Relaxed structures: BiNbBr8

Biaxial strain was applied to BiNbBr8 in the (001) plane. Positive strain is tensile. Indices refer to the conventional cell of the ordered crystal (C2/m). The atoms and the rest of the lattice relaxed, so that the only stress is the imposed one.

BiNbBr8 (C2/m), -1.5% biaxial strain in the (001) plane, relaxed in PBE+D3(BJ) (GPAW):
{"group": "C2/m", "cell": {"a": 11.9, "b": 7.919, "c": 8.837, "beta": 130.79}, "sites": [["Bi", "2b", 0, 0.5, 0], ["Br", "4i", 0.2015, 0, 0.6635], ["Br", "4i", 0.2315, 0.5, 0.7055], ["Br", "8j", 0.0417, 0.223, 0.8279], ["Nb", "2a", 0, 0, 0]]}

BiNbBr8 (C2/m), -0.75% biaxial strain in the (001) plane, relaxed in PBE+D3(BJ) (GPAW):
{"group": "C2/m", "cell": {"a": 11.991, "b": 7.979, "c": 8.843, "beta": 131.18}, "sites": [["Bi", "2b", 0, 0.5, 0], ["Br", "4i", 0.2011, 0, 0.6652], ["Br", "4i", 0.2313, 0.5, 0.7049], ["Br", "8j", 0.0397, 0.2227, 0.8273], ["Nb", "2a", 0, 0, 0]]}

BiNbBr8 (C2/m), +0.75% biaxial strain in the (001) plane, relaxed in PBE+D3(BJ) (GPAW):
{"group": "C2/m", "cell": {"a": 12.172, "b": 8.1, "c": 8.858, "beta": 131.96}, "sites": [["Bi", "2b", 0, 0.5, 0], ["Br", "4i", 0.2006, 0, 0.6688], ["Br", "4i", 0.2308, 0.5, 0.704], ["Br", "8j", 0.0352, 0.2219, 0.8256], ["Nb", "2a", 0, 0, 0]]}

BiNbBr8 (C2/m), +1.5% biaxial strain in the (001) plane, relaxed in PBE+D3(BJ) (GPAW):
{"group": "C2/m", "cell": {"a": 12.263, "b": 8.16, "c": 8.864, "beta": 132.34}, "sites": [["Bi", "2b", 0, 0.5, 0], ["Br", "4i", 0.2003, 0, 0.6709], ["Br", "4i", 0.2304, 0.5, 0.7039], ["Br", "8j", 0.0326, 0.2214, 0.8242], ["Nb", "2a", 0, 0, 0]]}

BiNbBr8 (C2/m), +1.5% biaxial strain in the (001) plane, other dimensions held, relaxed in PBE+D3(BJ) (GPAW):
{"group": "C2/m", "cell": {"a": 12.263, "b": 8.16, "c": 8.909, "beta": 131.99}, "sites": [["Bi", "2b", 0, 0.5, 0], ["Br", "4i", 0.2023, 0, 0.6717], ["Br", "4i", 0.2324, 0.5, 0.7064], ["Br", "8j", 0.034, 0.2213, 0.8263], ["Nb", "2a", 0, 0, 0]]}
